Monoclinic Fe4Pt4Pd2Mn5Ni from first principles

This crystal was modelled from Fe2Pt2PdNi3 (C2/m; itself made from Ni3Fe by substitution) by replacing 83.3% of the Ni by Mn in an ordered pattern.

Structure relaxed by PBEsol in a DFT program. Also run on that structure: the hybrid HSE06.

Computing times, on virtual CPUs of a shared AMD EPYC server
Method | k-points | One run
PBEsol | 6×6×4 | 4.7 min on 2 CPUs
r2SCAN | 6×6×4 | 70 s on 4 CPUs
HSE06 | 6×6×4 | 3.4 min on 16 CPUs
One run is the wall time to compute the 16-atom cell from scratch, at fixed geometry with those k-points, plus any analysis of its bands, orbitals and charges, which differs between methods.

The formation energy's elemental references include antiferromagnetic fcc Mn. HSE06 tends to make a metal's bands too wide and its moments too large, so a GGA is often nearer to measurement. Bulk Fe4Pt4Pd2Mn5Ni was computed with parallel spins. At its relaxed geometry under PBEsol, the lower of two antiparallel starts ends about 60 meV per magnetic atom lower, so the moment, gap and stability given are not the ground state's.

The crystal is monoclinic (P2/m). Its primitive cell in POSCAR format:
Fe4Pt4Pd2Mn5Ni
1.0
-3.8083 0 3.7466
3.8136 0 3.7518
0 7.4039 0
Fe Mn Ni Pd Pt
4 5 1 2 4
Direct
0.7483 0.2484 0.7456
0.2517 0.7516 0.2544
0.7483 0.2484 0.2544
0.2517 0.7516 0.7456
0 0.5 0
0.2561 0.2438 0.7438
0.7439 0.7562 0.2562
0.2561 0.2438 0.2562
0.7439 0.7562 0.7438
0.5 0 0.5
0 0 0
0.5 0.5 0.5
0.5 0 0
0 0.5 0.5
0.5 0.5 0
0 0 0.5

Property | Method and value
Formation energy (eV/atom) | PBEsol gives −0.025
Spin moment per atom (μB) | PBEsol gives 1.85, HSE06 gives 2.28
Volume per atom (Å³) | PBEsol gives 13.22

It has no band gap in PBEsol, and the states at the Fermi level are mainly Mn d and Fe d. It has none in HSE06 either. r2SCAN in a DFT program disagrees on the formation energy, giving −0.319 eV/atom.

At 0 K, PBEsol finds no imaginary vibration at the zone centre. Its PBEsol energy of mixing from Fe2Pt2PdNi3 and Fe2Pt2PdMn3 in the C2/m structure is −32 meV/atom.